Relaxed structures: TiW2Mn

Biaxial strain was applied to TiW2Mn in the (001) plane. Positive strain is tensile. The atoms and the rest of the lattice relaxed, so that the only stress is the imposed one.

TiW2Mn (P4/nmm), relaxed in WC (Quantum ESPRESSO):
{"group": "P4/nmm", "origin": 2, "cell": {"a": 4.325, "c": 6.133}, "sites": [["Mn", "2b", 0.25, 0.75, 0.5], ["Ti", "2c", 0.25, 0.25, 0.7331], ["W", "2a", 0.25, 0.75, 0], ["W", "2c", 0.25, 0.25, 0.2579]]}

TiW2Mn (P4/nmm), relaxed in LAK (VASP):
{"group": "P4/nmm", "origin": 2, "cell": {"a": 4.379, "c": 6.238}, "sites": [["Mn", "2b", 0.25, 0.75, 0.5], ["Ti", "2c", 0.25, 0.25, 0.7294], ["W", "2a", 0.25, 0.75, 0], ["W", "2c", 0.25, 0.25, 0.2539]]}

TiW2Mn (P4/nmm), -1.2% biaxial strain in the (001) plane, relaxed in r2SCAN (VASP):
{"group": "P4/nmm", "origin": 2, "cell": {"a": 4.293, "c": 6.24}, "sites": [["Mn", "2b", 0.25, 0.75, 0.5], ["Ti", "2c", 0.25, 0.25, 0.7297], ["W", "2a", 0.25, 0.75, 0], ["W", "2c", 0.25, 0.25, 0.2582]]}

TiW2Mn (P4/nmm), -1.2% biaxial strain in the (001) plane, relaxed in PBEsol (VASP):
{"group": "P4/nmm", "origin": 2, "cell": {"a": 4.268, "c": 6.186}, "sites": [["Mn", "2b", 0.25, 0.75, 0.5], ["Ti", "2c", 0.25, 0.25, 0.7319], ["W", "2a", 0.25, 0.75, 0], ["W", "2c", 0.25, 0.25, 0.2588]]}

TiW2Mn (P4/nmm), -1.2% biaxial strain in the (001) plane, relaxed in LAK (VASP):
{"group": "P4/nmm", "origin": 2, "cell": {"a": 4.326, "c": 6.308}, "sites": [["Mn", "2b", 0.25, 0.75, 0.5], ["Ti", "2c", 0.25, 0.25, 0.7256], ["W", "2a", 0.25, 0.75, 0], ["W", "2c", 0.25, 0.25, 0.2543]]}

TiW2Mn (P4/nmm), +1.2% biaxial strain in the (001) plane, relaxed in r2SCAN (VASP):
{"group": "P4/nmm", "origin": 2, "cell": {"a": 4.397, "c": 6.121}, "sites": [["Mn", "2b", 0.25, 0.75, 0.5], ["Ti", "2c", 0.25, 0.25, 0.7321], ["W", "2a", 0.25, 0.75, 0], ["W", "2c", 0.25, 0.25, 0.2562]]}

TiW2Mn (P4/nmm), +1.2% biaxial strain in the (001) plane, relaxed in PBEsol (VASP):
{"group": "P4/nmm", "origin": 2, "cell": {"a": 4.371, "c": 6.067}, "sites": [["Mn", "2b", 0.25, 0.75, 0.5], ["Ti", "2c", 0.25, 0.25, 0.7343], ["W", "2a", 0.25, 0.75, 0], ["W", "2c", 0.25, 0.25, 0.2569]]}

TiW2Mn (P4/nmm), +1.2% biaxial strain in the (001) plane, relaxed in LAK (VASP):
{"group": "P4/nmm", "origin": 2, "cell": {"a": 4.431, "c": 6.183}, "sites": [["Mn", "2b", 0.25, 0.75, 0.5], ["Ti", "2c", 0.25, 0.25, 0.7302], ["W", "2a", 0.25, 0.75, 0], ["W", "2c", 0.25, 0.25, 0.2528]]}

TiW2Mn (P4/nmm), +2.4% biaxial strain in the (001) plane, relaxed in r2SCAN (VASP):
{"group": "P4/nmm", "origin": 2, "cell": {"a": 4.449, "c": 6.067}, "sites": [["Mn", "2b", 0.25, 0.75, 0.5], ["Ti", "2c", 0.25, 0.25, 0.7331], ["W", "2a", 0.25, 0.75, 0], ["W", "2c", 0.25, 0.25, 0.2552]]}

TiW2Mn (P4/nmm), +2.4% biaxial strain in the (001) plane, relaxed in PBEsol (VASP):
{"group": "P4/nmm", "origin": 2, "cell": {"a": 4.423, "c": 6.013}, "sites": [["Mn", "2b", 0.25, 0.75, 0.5], ["Ti", "2c", 0.25, 0.25, 0.7352], ["W", "2a", 0.25, 0.75, 0], ["W", "2c", 0.25, 0.25, 0.2558]]}

TiW2Mn (P4/nmm), +2.4% biaxial strain in the (001) plane, relaxed in WC (Quantum ESPRESSO):
{"group": "P4/nmm", "origin": 2, "cell": {"a": 4.429, "c": 6.02}, "sites": [["Mn", "2b", 0.25, 0.75, 0.5], ["Ti", "2c", 0.25, 0.25, 0.7352], ["W", "2a", 0.25, 0.75, 0], ["W", "2c", 0.25, 0.25, 0.256]]}

TiW2Mn (P4/nmm), +2.4% biaxial strain in the (001) plane, relaxed in LAK (VASP):
{"group": "P4/nmm", "origin": 2, "cell": {"a": 4.484, "c": 6.126}, "sites": [["Mn", "2b", 0.25, 0.75, 0.5], ["Ti", "2c", 0.25, 0.25, 0.7317], ["W", "2a", 0.25, 0.75, 0], ["W", "2c", 0.25, 0.25, 0.2521]]}

TiW2Mn (P4/nmm), +2.4% biaxial strain in the (001) plane, other dimensions held, relaxed in r2SCAN (VASP):
{"group": "P4/nmm", "origin": 2, "cell": {"a": 4.449, "c": 6.177}, "sites": [["Mn", "2b", 0.25, 0.75, 0.5], ["Ti", "2c", 0.25, 0.25, 0.7316], ["W", "2a", 0.25, 0.75, 0], ["W", "2c", 0.25, 0.25, 0.2547]]}

TiW2Mn (P4/nmm), +2.4% biaxial strain in the (001) plane, other dimensions held, relaxed in PBEsol (VASP):
{"group": "P4/nmm", "origin": 2, "cell": {"a": 4.423, "c": 6.124}, "sites": [["Mn", "2b", 0.25, 0.75, 0.5], ["Ti", "2c", 0.25, 0.25, 0.734], ["W", "2a", 0.25, 0.75, 0], ["W", "2c", 0.25, 0.25, 0.2553]]}

TiW2Mn (P4/nmm), +2.4% biaxial strain in the (001) plane, other dimensions held, relaxed in LAK (VASP):
{"group": "P4/nmm", "origin": 2, "cell": {"a": 4.484, "c": 6.24}, "sites": [["Mn", "2b", 0.25, 0.75, 0.5], ["Ti", "2c", 0.25, 0.25, 0.7299], ["W", "2a", 0.25, 0.75, 0], ["W", "2c", 0.25, 0.25, 0.2513]]}
